Relaxed structures: WS2

In WS2, every S atom was replaced by O or Se. Each began in the structure of WS2, and the atoms and the lattice relaxed within its symmetry.

WO2 (P63/mmc), relaxed in PBE+D3(BJ) (VASP):
{"group": "P6_3/mmc", "cell": {"a": 2.831, "c": 10.036}, "sites": [["O", "4f", "1/3", "2/3", 0.6265], ["W", "2c", "1/3", "2/3", 0.25]]}

WSe2 (P63/mmc), held on the lattice of WS2, relaxed in PBE+D3(BJ) (VASP):
{"group": "P6_3/mmc", "cell": {"a": 3.154, "c": 12.133}, "sites": [["Se", "4f", "1/3", "2/3", 0.6088], ["W", "2c", "1/3", "2/3", 0.25]]}
